Relaxed structures: InTe

Films of InTe with (100) faces were cut to different thicknesses. Each has the bulk's composition, and bare surfaces. The in-plane lattice was held at the bulk's, and all atoms relaxed.

The (100) surface of InTe (I4/mcm), 4.3 Å film, relaxed in PBE (VASP):
8
Lattice="8.6294 0 0 0 7.2312 0 0 0 16.1351" pbc="T T F"
Te 6.98 0 6.582
Te 1.649 3.616 6.582
In 0 1.808 8.068
In 4.315 1.808 8.068
In 0 5.423 8.068
In 4.315 5.423 8.068
Te 1.649 0 9.553
Te 6.98 3.616 9.553

The (100) surface of InTe (I4/mcm), 8.6 Å film, relaxed in PBE (VASP):
16
Lattice="8.6294 0 0 0 7.2312 0 0 0 20.4497" pbc="T T F"
Te 6.971 0 6.499
Te 1.659 3.616 6.499
In 0 1.808 7.889
In 0 5.423 7.889
In 4.315 1.808 8.38
In 4.315 5.423 8.38
Te 1.519 0 9.58
Te 7.11 3.616 9.58
Te 5.834 0 10.87
Te 2.795 3.616 10.87
In 0 1.808 12.07
In 0 5.423 12.07
In 4.315 1.808 12.561
In 4.315 5.423 12.561
Te 2.656 0 13.95
Te 5.973 3.616 13.95

The (100) surface of InTe (I4/mcm), 12.9 Å film, relaxed in PBE (VASP):
24
Lattice="8.6294 0 0 0 7.2312 0 0 0 24.7643" pbc="T T F"
Te 7.002 0 6.537
Te 1.628 3.616 6.537
In 0 1.808 7.974
In 0 5.423 7.974
In 4.315 1.808 8.288
In 4.315 5.423 8.288
Te 1.552 0 9.62
Te 7.078 3.616 9.62
Te 5.875 0 10.801
Te 2.754 3.616 10.801
In 0 1.808 12.382
In 4.315 1.808 12.382
In 0 5.423 12.382
In 4.315 5.423 12.382
Te 2.754 0 13.964
Te 5.875 3.616 13.964
Te 7.078 0 15.144
Te 1.552 3.616 15.144
In 4.315 1.808 16.477
In 4.315 5.423 16.477
In 0 1.808 16.79
In 0 5.423 16.79
Te 1.628 0 18.228
Te 7.002 3.616 18.228
